Trigonal Sr2ZrSnS6 from first principles

This crystal was built from Sr2ZrTiS6 (P-3m1; itself made from BaTiS3 by substitution) by replacing Ti by Sn.

We optimised the atoms and lattice with plane-wave PBE in GPAW, keeping the symmetry. For comparison we relaxed it with the machine-learned potential SevenNet-0.

Computing times, on virtual CPUs of a shared server
Method | k-points | One run
PBE (GPAW) | 6×6×6 | 4.3 min on 4 CPUs
SevenNet-0 | n/a | under 1 s on 1 CPU
One run is the wall time to compute the 10-atom cell from scratch, at fixed geometry with those k-points, plus any analysis of its bands, orbitals and charges, which differs between methods.

A machine-learned potential finds that this structure, once disturbed, distorts and gains at least 75 meV per atom. The formation energy's elemental references include the S8 molecule.

Method | Band gap (eV) | Formation energy (eV/atom) | Volume per atom (Å³)
PBE | 0.80 | −1.306 | 25.19
SevenNet-0 | n/a | −1.296 | 25.43

In PBE the gap is nearly direct; the valence edge is mainly S p; the conduction edge is mainly Sn s and S p.

At 0 K, SevenNet-0 finds it unstable, with imaginary vibration at the zone centre (down to 122i cm⁻¹).

{"space_group": "P-3m1 (No. 164)", "abc_angstrom": [6.863, 6.863, 6.176], "angles": [90, 90, 120], "sites": [["S", "6i", 0.1721, 0.3441, 0.2452], ["Sn", "1a", 0, 0, 0], ["Sr", "2d", 0.6667, 0.3333, 0.1625], ["Zr", "1b", 0, 0, 0.5]]}